Relaxed structures: LaCO

In LaCO, a fraction x of the O atoms was replaced by S. Every composition used one cell of 12 atoms with 4 of these sites, and the atoms and the lattice relaxed.

La4C4SO3 (Cm), relaxed in PBEsol (our DFT code):
{"group": "Cm", "cell": {"a": 15.645, "b": 4.02, "c": 7.757, "beta": 114.86}, "sites": [["C", "2a", 0.2187, 0, 0.657], ["C", "2a", 0.2218, 0.5, 0.1851], ["C", "2a", 0.2732, 0, 0.8318], ["C", "2a", 0.2904, 0.5, 0.3461], ["La", "2a", 0.105, 0.5, 0.3889], ["La", "2a", 0.11, 0, 0.9584], ["La", "2a", 0.3785, 0, 0.6062], ["La", "2a", 0.3931, 0.5, 0.0753], ["O", "2a", 0.0664, 0, 0.2057], ["O", "2a", 0.4335, 0.5, 0.8033], ["O", "2a", 0.4437, 0, 0.242], ["S", "2a", 0.0656, 0.5, 0.7]]}

La4C4SO3 (Cm), relaxed in LDA (CP2K):
{"group": "Cm", "cell": {"a": 15.374, "b": 4.02, "c": 7.565, "beta": 114.03}, "sites": [["C", "2a", 0.2162, 0.5, 0.185], ["C", "2a", 0.2252, 0, 0.6496], ["C", "2a", 0.276, 0, 0.8283], ["C", "2a", 0.29, 0.5, 0.3385], ["La", "2a", 0.1042, 0.5, 0.3917], ["La", "2a", 0.109, 0, 0.9626], ["La", "2a", 0.3845, 0, 0.5796], ["La", "2a", 0.3886, 0.5, 0.0722], ["O", "2a", 0.0592, 0, 0.2106], ["O", "2a", 0.4353, 0, 0.2696], ["O", "2a", 0.4366, 0.5, 0.7991], ["S", "2a", 0.0752, 0.5, 0.7131]]}

La2C2SO (Cm), relaxed in r2SCAN (our DFT code):
{"group": "Cm", "cell": {"a": 7.23, "b": 4.033, "c": 8.724, "beta": 95.39}, "sites": [["C", "2a", 0.055, 0.5, 0.4505], ["C", "2a", 0.4543, 0, 0.5598], ["La", "2a", 0.1941, 0, 0.2916], ["La", "2a", 0.3085, 0.5, 0.7728], ["O", "2a", 0.1398, 0, 0.8037], ["S", "2a", 0.3483, 0.5, 0.1216]]}

La2C2SO (Cm), relaxed in PBEsol (our DFT code):
{"group": "Cm", "cell": {"a": 7.171, "b": 3.99, "c": 8.571, "beta": 95.77}, "sites": [["C", "2a", 0.0573, 0.5, 0.4513], ["C", "2a", 0.4525, 0, 0.561], ["La", "2a", 0.1951, 0, 0.2923], ["La", "2a", 0.3079, 0.5, 0.7711], ["O", "2a", 0.1387, 0, 0.803], ["S", "2a", 0.3485, 0.5, 0.1212]]}

La2C2SO (Cm), relaxed in LDA (CP2K):
{"group": "Cm", "cell": {"a": 7.181, "b": 3.966, "c": 8.425, "beta": 96.0}, "sites": [["C", "2a", 0.0626, 0.5, 0.4554], ["C", "2a", 0.4486, 0, 0.5584], ["La", "2a", 0.194, 0, 0.2937], ["La", "2a", 0.308, 0.5, 0.7688], ["O", "2a", 0.1384, 0, 0.8026], ["S", "2a", 0.3485, 0.5, 0.121]]}

La4C4S3O (Cm), relaxed in PBEsol (our DFT code):
{"group": "Cm", "cell": {"a": 17.051, "b": 4.151, "c": 7.819, "beta": 115.22}, "sites": [["C", "2a", 0.2104, 0, 0.6673], ["C", "2a", 0.2416, 0.5, 0.3231], ["C", "2a", 0.267, 0.5, 0.1924], ["C", "2a", 0.282, 0, 0.8113], ["La", "2a", 0.1132, 0.5, 0.4522], ["La", "2a", 0.169, 0, 0.9939], ["La", "2a", 0.3744, 0, 0.5803], ["La", "2a", 0.3857, 0.5, 0.0155], ["O", "2a", 0.3924, 0.5, 0.7286], ["S", "2a", 0.068, 0, 0.1866], ["S", "2a", 0.0683, 0.5, 0.7637], ["S", "2a", 0.428, 0, 0.2851]]}

La4C4S3O (Cm), relaxed in LDA (CP2K):
{"group": "Cm", "cell": {"a": 16.902, "b": 4.121, "c": 7.804, "beta": 115.34}, "sites": [["C", "2a", 0.2188, 0.5, 0.1867], ["C", "2a", 0.2327, 0, 0.8063], ["C", "2a", 0.2577, 0, 0.6755], ["C", "2a", 0.2886, 0.5, 0.3356], ["La", "2a", 0.1153, 0, 0.9842], ["La", "2a", 0.1268, 0.5, 0.4213], ["La", "2a", 0.3304, 0.5, 0.0058], ["La", "2a", 0.3857, 0, 0.5475], ["O", "2a", 0.1078, 0, 0.2708], ["S", "2a", 0.0722, 0.5, 0.7141], ["S", "2a", 0.4317, 0, 0.2373], ["S", "2a", 0.4322, 0.5, 0.8149]]}

LaCS (C2/m), relaxed in r2SCAN (our DFT code):
{"group": "C2/m", "cell": {"a": 8.628, "b": 4.459, "c": 7.008, "beta": 90.08}, "sites": [["C", "4i", 0.0722, 0.5, 0.4874], ["La", "4i", 0.1629, 0, 0.7373], ["S", "4i", 0.1563, 0, 0.1532]]}

LaCS (C2/m), relaxed in PBEsol (our DFT code):
{"group": "C2/m", "cell": {"a": 8.655, "b": 4.4, "c": 6.68, "beta": 90.24}, "sites": [["C", "4i", 0.0723, 0.5, 0.4856], ["La", "4i", 0.1603, 0, 0.7319], ["S", "4i", 0.1559, 0, 0.1598]]}

LaCS (C2/m), relaxed in LDA (CP2K):
{"group": "C2/m", "cell": {"a": 8.598, "b": 4.366, "c": 6.687, "beta": 90.1}, "sites": [["C", "4i", 0.0725, 0.5, 0.4869], ["La", "4i", 0.161, 0, 0.7312], ["S", "4i", 0.1553, 0, 0.1581]]}
